Relaxed structures: GaAlP2

In GaAlP2, a fraction x of the Ga atoms was replaced by In. Every composition used one cell of 12 atoms with 3 of these sites, and the atoms and the lattice relaxed.

InGa2Al3P6 (Cm), relaxed in PBEsol:
{"group": "Cm", "cell": {"a": 6.769, "b": 11.729, "c": 6.758, "beta": 109.47}, "sites": [["Al", "2a", 0.3344, 0, 0.001], ["Al", "4b", 0.3339, 0.3304, 0.0007], ["Ga", "4b", 0.3328, 0.166, 0.4998], ["In", "2a", 0.3326, 0.5, 0.4999], ["P", "2a", 0.2041, 0.5, 0.1044], ["P", "2a", 0.2263, 0, 0.6307], ["P", "4b", 0.201, 0.3236, 0.6295], ["P", "4b", 0.2086, 0.1656, 0.127]]}

In2GaAl3P6 (Cm), relaxed in PBEsol:
{"group": "Cm", "cell": {"a": 6.857, "b": 11.882, "c": 6.847, "beta": 109.47}, "sites": [["Al", "2a", 0.167, 0.5, 0.0005], ["Al", "4b", 0.1677, 0.1636, 0.0013], ["Ga", "2a", 0.1663, 0, 0.5004], ["In", "4b", 0.1656, 0.3324, 0.4986], ["P", "2a", 0.0288, 0.5, 0.6343], ["P", "2a", 0.0419, 0, 0.1296], ["P", "4b", 0.037, 0.3321, 0.1064], ["P", "4b", 0.0527, 0.1572, 0.6363]]}
